Relaxed structures: Ni4GeSi3

The amount of As in Ni4GeSi3 was varied, by putting it in place of one Si atom (next to 6 Ni and 4 Si) in cells of 32 and 16 atoms. In each cell the atoms and the lattice relaxed.

Ni4GeSi3 (Pmm2), relaxed in PBEsol (VASP):
{"group": "Pmm2", "cell": {"a": 3.132, "b": 6.357, "c": 4.708}, "sites": [["Ge", "1c", 0.5, 0, 0.1627], ["Ni", "1c", 0.5, 0, 0.659], ["Ni", "1d", 0.5, 0.5, 0.658], ["Ni", "2g", 0, 0.2636, 0.3445], ["Si", "1d", 0.5, 0.5, 0.1541], ["Si", "2g", 0, 0.2545, 0.8386]]}

As substituting for Si (next to 6 Ni and 4 Si) in Ni4GeSi3 (Pmm2), 8.33% As, relaxed in r2SCAN (VASP):
{"group": "Fmm2", "cell": {"a": 12.725, "b": 12.8, "c": 9.377}, "sites": [["As", "4a", 0, 0, 0.2949], ["Ge", "8b", 0.25, 0.25, 0.2952], ["Ge", "8d", 0.2482, 0, 0.7938], ["Ni", "4a", 0, 0, 0.0425], ["Ni", "4a", 0, 0, 0.5476], ["Ni", "8b", 0.25, 0.25, 0.0467], ["Ni", "8c", 0, 0.2488, 0.5457], ["Ni", "8d", 0.2477, 0, 0.5449], ["Ni", "16e", 0.1175, 0.1252, 0.7035], ["Ni", "16e", 0.1211, 0.1278, 0.2021], ["Si", "4a", 0, 0, 0.797], ["Si", "8c", 0, 0.2491, 0.7984], ["Si", "16e", 0.1225, 0.1251, 0.9553], ["Si", "16e", 0.1252, 0.1279, 0.4564]]}

As substituting for Si (next to 6 Ni and 4 Si) in Ni4GeSi3 (Pmm2), 8.33% As, relaxed in PBEsol (VASP):
{"group": "Fmm2", "cell": {"a": 12.698, "b": 12.698, "c": 9.414}, "sites": [["As", "4a", 0, 0, 0.4551], ["Ge", "8b", 0.25, 0.25, 0.455], ["Ge", "8c", 0, 0.2487, 0.9564], ["Ni", "4a", 0, 0, 0.2018], ["Ni", "4a", 0, 0, 0.7073], ["Ni", "8b", 0.25, 0.25, 0.2033], ["Ni", "8c", 0, 0.2479, 0.2049], ["Ni", "8d", 0.2489, 0, 0.2044], ["Ni", "16e", 0.1253, 0.1179, 0.0466], ["Ni", "16e", 0.1278, 0.1211, 0.5484], ["Si", "4a", 0, 0, 0.9531], ["Si", "8d", 0.2492, 0, 0.9521], ["Si", "16e", 0.125, 0.1228, 0.7944], ["Si", "16e", 0.1275, 0.1251, 0.2932]]}

As substituting for Si (next to 6 Ni and 4 Si) in Ni4GeSi3 (Pmm2), 16.7% As, relaxed in r2SCAN (VASP):
16
Lattice="-3.2129 0 -4.6887 3.2129 0 -4.6887 0 -6.4141 0" pbc="T T T"
Ni -0.033 -4.762 -7.762
Ni -0.033 -1.653 -7.762
Ni -1.606 -3.207 -6.311
Ni -1.606 0 -6.278
Ni 1.606 0 -6.308
Ni 1.606 -3.207 -6.248
Si 0.031 -4.815 -5.453
Si 0.031 -1.599 -5.453
As -1.606 -3.207 -3.941
Si 1.606 -3.207 -3.949
Ge -1.606 0 -3.94
Ge 1.606 0 -3.939
Ni 0.033 -4.762 -3.074
Ni 0.033 -1.653 -3.074
Si -0.031 -4.815 -0.764
Si -0.031 -1.599 -0.764

As substituting for Si (next to 6 Ni and 4 Si) in Ni4GeSi3 (Pmm2), 16.7% As, relaxed in PBEsol (VASP):
16
Lattice="-3.1637 0 -4.7125 3.1637 0 -4.7125 0 -6.4304 0" pbc="T T T"
Ni -0.035 -4.777 -7.799
Ni -0.035 -1.653 -7.799
Ni -1.582 -3.215 -6.344
Ni 1.582 -3.215 -6.282
Ni -1.582 0 -6.31
Ni 1.582 0 -6.34
Si 0.026 -4.826 -5.485
Si 0.026 -1.604 -5.485
As -1.582 -3.215 -3.958
Si 1.582 -3.215 -3.968
Ge -1.582 0 -3.956
Ge 1.582 0 -3.959
Ni 0.035 -4.777 -3.086
Ni 0.035 -1.653 -3.086
Si -0.026 -4.826 -0.772
Si -0.026 -1.604 -0.772
